Relaxed structures: MoN

In MoN, one Mo atom in 16 (site 2 of 2) was replaced by V, Sb or W. All runs used one cell of 32 atoms, in which the atoms and the lattice relaxed.

V substituting for Mo (site 2 of 2) in MoN (P63/mmc), 1 in 16, relaxed in LDA (VASP):
{"group": "P-3m1", "cell": {"a": 5.632, "c": 11.199}, "sites": [["Mo", "1a", 0, 0, 0], ["Mo", "2c", 0, 0, 0.2527], ["Mo", "3e", 0, 0.5, 0], ["Mo", "3f", 0, 0.5, 0.5], ["Mo", "6i", 0.001, 0.5005, 0.2512], ["N", "2d", "1/3", "2/3", 0.6281], ["N", "2d", "1/3", "2/3", 0.8704], ["N", "6i", 0.1646, 0.3292, 0.3739], ["N", "6i", 0.1666, 0.3333, 0.1298], ["V", "1b", 0, 0, 0.5]]}

Sb substituting for Mo (site 2 of 2) in MoN (P63/mmc), 1 in 16, relaxed in LDA (VASP):
{"group": "P-3m1", "cell": {"a": 5.67, "c": 11.434}, "sites": [["Mo", "1a", 0, 0, 0], ["Mo", "2c", 0, 0, 0.2451], ["Mo", "3e", 0, 0.5, 0], ["Mo", "3f", 0, 0.5, 0.5], ["Mo", "6i", 0.0018, 0.5009, 0.2448], ["N", "2d", "1/3", "2/3", 0.6308], ["N", "2d", "1/3", "2/3", 0.8724], ["N", "6i", 0.1668, 0.3335, 0.1259], ["N", "6i", 0.1741, 0.3481, 0.3577], ["Sb", "1b", 0, 0, 0.5]]}

W substituting for Mo (site 2 of 2) in MoN (P63/mmc), 1 in 16, relaxed in LDA (VASP):
{"group": "P-3m1", "cell": {"a": 5.643, "c": 11.259}, "sites": [["Mo", "1a", 0, 0, 0], ["Mo", "2c", 0, 0, 0.2492], ["Mo", "3e", 0, 0.5, 0], ["Mo", "3f", 0, 0.5, 0.5], ["Mo", "6i", 0.0005, 0.5003, 0.7502], ["N", "2d", "1/3", "2/3", 0.6292], ["N", "2d", "1/3", "2/3", 0.8711], ["N", "6i", 0.1658, 0.3315, 0.3712], ["N", "6i", 0.1668, 0.3337, 0.1287], ["W", "1b", 0, 0, 0.5]]}
